BaCu2Ga2 (P4/nmm)

This crystal was derived from SrCu2Ga2 (P4/nmm) by replacing Sr by Ba.

We optimised the atoms and lattice with plane-wave PBEsol in our DFT code, keeping the symmetry. For comparison we relaxed it with the hybrid HSE12 (our DFT code), the machine-learned potential MACE-MPA-0 and r2SCAN (our DFT code).

Computing times, on virtual CPUs of a shared AMD EPYC server
Method | k-points | One run
PBEsol (our DFT code) | 7×7×3 | 29 s on 1 CPU
r2SCAN-L (VASP) | 7×7×3 | not given
r2SCAN (our DFT code) | 7×7×3 | 28 s on 1 CPU
HSE12 (our DFT code) | 7×7×3 | 68 s on 6 CPUs
MACE-MPA-0 | n/a | under 1 s on 1 CPU
One run is the wall time to compute the 10-atom cell from scratch, at fixed geometry with those k-points, plus any analysis of its bands, orbitals and charges, which differs between methods.

A machine-learned potential finds that this structure, once disturbed, distorts and gains at least 5 meV per atom. HSE12 tends to make a metal's bands too wide and its moments too large, so a GGA is often nearer to measurement. HSE12 is a refit of the screened hybrid HSE06, with more exact exchange. The density of states is a broadened average over interpolated bands, and can be 20% or more from the value at the Fermi level itself.

The crystal is tetragonal, P4/nmm (No. 129, origin choice 1), with a = 4.373 Å, c = 10.308 Å. Its sites are Cu 2a (0, 0, 0), 2c (0, 1/2, 0.3742); Ga 2b (0, 0, 1/2), 2c (0, 1/2, 0.1116); Ba 2c (1/2, 0, 0.2485).

Property | Method and value
Formation energy (eV/atom) | PBEsol gives −0.232, MACE-MPA-0 gives −0.237, r2SCAN gives −0.249
Volume per atom (Å³) | PBEsol gives 19.71, HSE12 gives 21.75, MACE-MPA-0 gives 20.92, r2SCAN gives 21.23
Density of states at E_F (states/eV per atom) | PBEsol gives 0.64, HSE12 gives 0.33, r2SCAN gives 0.46
Highest phonon at Γ (cm⁻¹) | PBEsol gives 199, MACE-MPA-0 gives 176, r2SCAN gives 221

It has no band gap in PBEsol, and the states at the Fermi level are mainly Ga p. It has none in HSE12 either.

At 0 K, PBEsol finds a vibration that is very soft or unstable.